Relaxed structures: Cu2NiSiO4

A uniaxial stress strained Cu2NiSiO4 along [001]. Positive strain is tensile. Indices refer to the conventional cell of the ordered crystal (P2/m). The atoms and the rest of the lattice relaxed, so that the only stress is the imposed one.

Cu2NiSiO4 (P2/m), spin-polarized, relaxed in HSE06 (our DFT code):
{"group": "P2/m", "cell": {"a": 5.111, "b": 2.816, "c": 5.908, "beta": 108.62}, "sites": [["Cu", "1a", 0, 0, 0], ["Cu", "1e", 0.5, 0.5, 0], ["Ni", "1f", 0, 0.5, 0.5], ["O", "2m", 0.1515, 0, 0.3301], ["O", "2n", 0.4236, 0.5, 0.6705], ["Si", "1g", 0.5, 0, 0.5]]}

Cu2NiSiO4 (P2/m), spin-polarized, relaxed in AM05+U (VASP):
{"group": "P2/m", "cell": {"a": 5.028, "b": 2.798, "c": 5.855, "beta": 108.28}, "sites": [["Cu", "1a", 0, 0, 0], ["Cu", "1e", 0.5, 0.5, 0], ["Ni", "1f", 0, 0.5, 0.5], ["O", "2m", 0.1446, 0, 0.3278], ["O", "2n", 0.4201, 0.5, 0.6727], ["Si", "1g", 0.5, 0, 0.5]]}

Cu2NiSiO4 (P2/m), spin-polarized, relaxed in PBE0 (our DFT code):
{"group": "P2/m", "cell": {"a": 5.11, "b": 2.816, "c": 5.906, "beta": 108.63}, "sites": [["Cu", "1a", 0, 0, 0], ["Cu", "1e", 0.5, 0.5, 0], ["Ni", "1f", 0, 0.5, 0.5], ["O", "2m", 0.1515, 0, 0.3301], ["O", "2n", 0.4237, 0.5, 0.6706], ["Si", "1g", 0.5, 0, 0.5]]}

Cu2NiSiO4 (P2/m), -1.6% uniaxial strain along [001], spin-polarized, relaxed in HSE06 (our DFT code):
{"group": "P2/m", "cell": {"a": 5.111, "b": 2.821, "c": 5.813, "beta": 106.98}, "sites": [["Cu", "1a", 0, 0, 0], ["Cu", "1e", 0.5, 0.5, 0], ["Ni", "1f", 0, 0.5, 0.5], ["O", "2m", 0.157, 0, 0.3298], ["O", "2n", 0.4176, 0.5, 0.6699], ["Si", "1g", 0.5, 0, 0.5]]}

Cu2NiSiO4 (P2/m), -1.6% uniaxial strain along [001], spin-polarized, relaxed in PBEsol (our DFT code):
{"group": "P2/m", "cell": {"a": 5.073, "b": 2.799, "c": 5.797, "beta": 106.75}, "sites": [["Cu", "1a", 0, 0, 0], ["Cu", "1e", 0.5, 0.5, 0], ["Ni", "1f", 0, 0.5, 0.5], ["O", "2m", 0.1539, 0, 0.3277], ["O", "2n", 0.415, 0.5, 0.6704], ["Si", "1g", 0.5, 0, 0.5]]}

Cu2NiSiO4 (P2/m), -1.6% uniaxial strain along [001], spin-polarized, relaxed in r2SCAN (our DFT code):
{"group": "P2/m", "cell": {"a": 5.09, "b": 2.806, "c": 5.813, "beta": 106.84}, "sites": [["Cu", "1a", 0, 0, 0], ["Cu", "1e", 0.5, 0.5, 0], ["Ni", "1f", 0, 0.5, 0.5], ["O", "2m", 0.1561, 0, 0.3286], ["O", "2n", 0.4164, 0.5, 0.67], ["Si", "1g", 0.5, 0, 0.5]]}

Cu2NiSiO4 (P2/m), -1.6% uniaxial strain along [001], spin-polarized, relaxed in AM05+U (VASP):
{"group": "P2/m", "cell": {"a": 5.027, "b": 2.802, "c": 5.762, "beta": 106.43}, "sites": [["Cu", "1a", 0, 0, 0], ["Cu", "1e", 0.5, 0.5, 0], ["Ni", "1f", 0, 0.5, 0.5], ["O", "2m", 0.151, 0, 0.3273], ["O", "2n", 0.4129, 0.5, 0.672], ["Si", "1g", 0.5, 0, 0.5]]}

Cu2NiSiO4 (P2/m), -1.6% uniaxial strain along [001], spin-polarized, relaxed in PBE0 (our DFT code):
{"group": "P2/m", "cell": {"a": 5.111, "b": 2.821, "c": 5.811, "beta": 106.97}, "sites": [["Cu", "1a", 0, 0, 0], ["Cu", "1e", 0.5, 0.5, 0], ["Ni", "1f", 0, 0.5, 0.5], ["O", "2m", 0.1571, 0, 0.3298], ["O", "2n", 0.4176, 0.5, 0.6699], ["Si", "1g", 0.5, 0, 0.5]]}

Cu2NiSiO4 (P2/m), -0.8% uniaxial strain along [001], spin-polarized, relaxed in HSE06 (our DFT code):
{"group": "P2/m", "cell": {"a": 5.111, "b": 2.818, "c": 5.861, "beta": 107.82}, "sites": [["Cu", "1a", 0, 0, 0], ["Cu", "1e", 0.5, 0.5, 0], ["Ni", "1f", 0, 0.5, 0.5], ["O", "2m", 0.1542, 0, 0.33], ["O", "2n", 0.4207, 0.5, 0.6702], ["Si", "1g", 0.5, 0, 0.5]]}

Cu2NiSiO4 (P2/m), -0.8% uniaxial strain along [001], spin-polarized, relaxed in PBEsol (our DFT code):
{"group": "P2/m", "cell": {"a": 5.072, "b": 2.796, "c": 5.845, "beta": 107.55}, "sites": [["Cu", "1a", 0, 0, 0], ["Cu", "1e", 0.5, 0.5, 0], ["Ni", "1f", 0, 0.5, 0.5], ["O", "2m", 0.1512, 0, 0.3278], ["O", "2n", 0.4179, 0.5, 0.6707], ["Si", "1g", 0.5, 0, 0.5]]}

Cu2NiSiO4 (P2/m), -0.8% uniaxial strain along [001], spin-polarized, relaxed in r2SCAN (our DFT code):
{"group": "P2/m", "cell": {"a": 5.089, "b": 2.803, "c": 5.86, "beta": 107.63}, "sites": [["Cu", "1a", 0, 0, 0], ["Cu", "1e", 0.5, 0.5, 0], ["Ni", "1f", 0, 0.5, 0.5], ["O", "2m", 0.1534, 0, 0.3287], ["O", "2n", 0.4193, 0.5, 0.6703], ["Si", "1g", 0.5, 0, 0.5]]}

Cu2NiSiO4 (P2/m), -0.8% uniaxial strain along [001], spin-polarized, relaxed in AM05+U (VASP):
{"group": "P2/m", "cell": {"a": 5.028, "b": 2.8, "c": 5.808, "beta": 107.38}, "sites": [["Cu", "1a", 0, 0, 0], ["Cu", "1e", 0.5, 0.5, 0], ["Ni", "1f", 0, 0.5, 0.5], ["O", "2m", 0.1478, 0, 0.3276], ["O", "2n", 0.4166, 0.5, 0.6723], ["Si", "1g", 0.5, 0, 0.5]]}

Cu2NiSiO4 (P2/m), -0.8% uniaxial strain along [001], spin-polarized, relaxed in PBE0 (our DFT code):
{"group": "P2/m", "cell": {"a": 5.11, "b": 2.818, "c": 5.859, "beta": 107.82}, "sites": [["Cu", "1a", 0, 0, 0], ["Cu", "1e", 0.5, 0.5, 0], ["Ni", "1f", 0, 0.5, 0.5], ["O", "2m", 0.1542, 0, 0.33], ["O", "2n", 0.4207, 0.5, 0.6703], ["Si", "1g", 0.5, 0, 0.5]]}

Cu2NiSiO4 (P2/m), +0.8% uniaxial strain along [001], spin-polarized, relaxed in HSE06 (our DFT code):
{"group": "P2/m", "cell": {"a": 5.11, "b": 2.813, "c": 5.956, "beta": 109.39}, "sites": [["Cu", "1a", 0, 0, 0], ["Cu", "1e", 0.5, 0.5, 0], ["Ni", "1f", 0, 0.5, 0.5], ["O", "2m", 0.1489, 0, 0.3301], ["O", "2n", 0.4263, 0.5, 0.6708], ["Si", "1g", 0.5, 0, 0.5]]}

Cu2NiSiO4 (P2/m), +0.8% uniaxial strain along [001], spin-polarized, relaxed in PBEsol (our DFT code):
{"group": "P2/m", "cell": {"a": 5.068, "b": 2.79, "c": 5.939, "beta": 109.02}, "sites": [["Cu", "1a", 0, 0, 0], ["Cu", "1e", 0.5, 0.5, 0], ["Ni", "1f", 0, 0.5, 0.5], ["O", "2m", 0.146, 0, 0.3276], ["O", "2n", 0.423, 0.5, 0.6712], ["Si", "1g", 0.5, 0, 0.5]]}

Cu2NiSiO4 (P2/m), +0.8% uniaxial strain along [001], spin-polarized, relaxed in r2SCAN (our DFT code):
{"group": "P2/m", "cell": {"a": 5.087, "b": 2.797, "c": 5.955, "beta": 109.12}, "sites": [["Cu", "1a", 0, 0, 0], ["Cu", "1e", 0.5, 0.5, 0], ["Ni", "1f", 0, 0.5, 0.5], ["O", "2m", 0.1482, 0, 0.3286], ["O", "2n", 0.4244, 0.5, 0.6707], ["Si", "1g", 0.5, 0, 0.5]]}

Cu2NiSiO4 (P2/m), +0.8% uniaxial strain along [001], spin-polarized, relaxed in AM05+U (VASP):
{"group": "P2/m", "cell": {"a": 5.028, "b": 2.796, "c": 5.902, "beta": 109.15}, "sites": [["Cu", "1a", 0, 0, 0], ["Cu", "1e", 0.5, 0.5, 0], ["Ni", "1f", 0, 0.5, 0.5], ["O", "2m", 0.1416, 0, 0.3279], ["O", "2n", 0.4233, 0.5, 0.673], ["Si", "1g", 0.5, 0, 0.5]]}

Cu2NiSiO4 (P2/m), +0.8% uniaxial strain along [001], spin-polarized, relaxed in PBE0 (our DFT code):
{"group": "P2/m", "cell": {"a": 5.109, "b": 2.813, "c": 5.954, "beta": 109.39}, "sites": [["Cu", "1a", 0, 0, 0], ["Cu", "1e", 0.5, 0.5, 0], ["Ni", "1f", 0, 0.5, 0.5], ["O", "2m", 0.1489, 0, 0.3301], ["O", "2n", 0.4264, 0.5, 0.6709], ["Si", "1g", 0.5, 0, 0.5]]}

Cu2NiSiO4 (P2/m), +1.6% uniaxial strain along [001], spin-polarized, relaxed in HSE06 (our DFT code):
{"group": "P2/m", "cell": {"a": 5.109, "b": 2.811, "c": 6.003, "beta": 110.12}, "sites": [["Cu", "1a", 0, 0, 0], ["Cu", "1e", 0.5, 0.5, 0], ["Ni", "1f", 0, 0.5, 0.5], ["O", "2m", 0.1464, 0, 0.33], ["O", "2n", 0.4288, 0.5, 0.671], ["Si", "1g", 0.5, 0, 0.5]]}

Cu2NiSiO4 (P2/m), +1.6% uniaxial strain along [001], spin-polarized, relaxed in PBEsol (our DFT code):
{"group": "P2/m", "cell": {"a": 5.066, "b": 2.786, "c": 5.986, "beta": 109.72}, "sites": [["Cu", "1a", 0, 0, 0], ["Cu", "1e", 0.5, 0.5, 0], ["Ni", "1f", 0, 0.5, 0.5], ["O", "2m", 0.1435, 0, 0.3274], ["O", "2n", 0.4253, 0.5, 0.6714], ["Si", "1g", 0.5, 0, 0.5]]}

Cu2NiSiO4 (P2/m), +1.6% uniaxial strain along [001], spin-polarized, relaxed in r2SCAN (our DFT code):
{"group": "P2/m", "cell": {"a": 5.085, "b": 2.794, "c": 6.002, "beta": 109.82}, "sites": [["Cu", "1a", 0, 0, 0], ["Cu", "1e", 0.5, 0.5, 0], ["Ni", "1f", 0, 0.5, 0.5], ["O", "2m", 0.1458, 0, 0.3284], ["O", "2n", 0.4267, 0.5, 0.6708], ["Si", "1g", 0.5, 0, 0.5]]}

Cu2NiSiO4 (P2/m), +1.6% uniaxial strain along [001], spin-polarized, relaxed in AM05+U (VASP):
{"group": "P2/m", "cell": {"a": 5.027, "b": 2.794, "c": 5.949, "beta": 109.99}, "sites": [["Cu", "1a", 0, 0, 0], ["Cu", "1e", 0.5, 0.5, 0], ["Ni", "1f", 0, 0.5, 0.5], ["O", "2m", 0.1386, 0, 0.3278], ["O", "2n", 0.4265, 0.5, 0.6734], ["Si", "1g", 0.5, 0, 0.5]]}

Cu2NiSiO4 (P2/m), +1.6% uniaxial strain along [001], spin-polarized, relaxed in PBE0 (our DFT code):
{"group": "P2/m", "cell": {"a": 5.108, "b": 2.811, "c": 6.002, "beta": 110.13}, "sites": [["Cu", "1a", 0, 0, 0], ["Cu", "1e", 0.5, 0.5, 0], ["Ni", "1f", 0, 0.5, 0.5], ["O", "2m", 0.1463, 0, 0.3299], ["O", "2n", 0.4289, 0.5, 0.6711], ["Si", "1g", 0.5, 0, 0.5]]}

Cu2NiSiO4 (P2/m), +1.6% uniaxial strain along [001], other dimensions held, spin-polarized, relaxed in HSE06 (our DFT code):
{"group": "P2/m", "cell": {"a": 5.119, "b": 2.816, "c": 6.002, "beta": 108.89}, "sites": [["Cu", "1a", 0, 0, 0], ["Cu", "1e", 0.5, 0.5, 0], ["Ni", "1f", 0, 0.5, 0.5], ["O", "2m", 0.1504, 0, 0.3296], ["O", "2n", 0.4243, 0.5, 0.6701], ["Si", "1g", 0.5, 0, 0.5]]}

Cu2NiSiO4 (P2/m), +1.6% uniaxial strain along [001], other dimensions held, spin-polarized, relaxed in PBEsol (our DFT code):
{"group": "P2/m", "cell": {"a": 5.078, "b": 2.793, "c": 5.986, "beta": 108.57}, "sites": [["Cu", "1a", 0, 0, 0], ["Cu", "1e", 0.5, 0.5, 0], ["Ni", "1f", 0, 0.5, 0.5], ["O", "2m", 0.1471, 0, 0.3271], ["O", "2n", 0.4212, 0.5, 0.6706], ["Si", "1g", 0.5, 0, 0.5]]}

Cu2NiSiO4 (P2/m), +1.6% uniaxial strain along [001], other dimensions held, spin-polarized, relaxed in r2SCAN (our DFT code):
{"group": "P2/m", "cell": {"a": 5.096, "b": 2.8, "c": 6.002, "beta": 108.67}, "sites": [["Cu", "1a", 0, 0, 0], ["Cu", "1e", 0.5, 0.5, 0], ["Ni", "1f", 0, 0.5, 0.5], ["O", "2m", 0.1495, 0, 0.3282], ["O", "2n", 0.4226, 0.5, 0.6701], ["Si", "1g", 0.5, 0, 0.5]]}

Cu2NiSiO4 (P2/m), +1.6% uniaxial strain along [001], other dimensions held, spin-polarized, relaxed in AM05+U (VASP):
{"group": "P2/m", "cell": {"a": 5.036, "b": 2.798, "c": 5.949, "beta": 108.55}, "sites": [["Cu", "1a", 0, 0, 0], ["Cu", "1e", 0.5, 0.5, 0], ["Ni", "1f", 0, 0.5, 0.5], ["O", "2m", 0.1434, 0, 0.3273], ["O", "2n", 0.4208, 0.5, 0.6723], ["Si", "1g", 0.5, 0, 0.5]]}

Cu2NiSiO4 (P2/m), +1.6% uniaxial strain along [001], other dimensions held, spin-polarized, relaxed in PBE0 (our DFT code):
{"group": "P2/m", "cell": {"a": 5.118, "b": 2.816, "c": 6.001, "beta": 108.89}, "sites": [["Cu", "1a", 0, 0, 0], ["Cu", "1e", 0.5, 0.5, 0], ["Ni", "1f", 0, 0.5, 0.5], ["O", "2m", 0.1503, 0, 0.3295], ["O", "2n", 0.4243, 0.5, 0.6702], ["Si", "1g", 0.5, 0, 0.5]]}
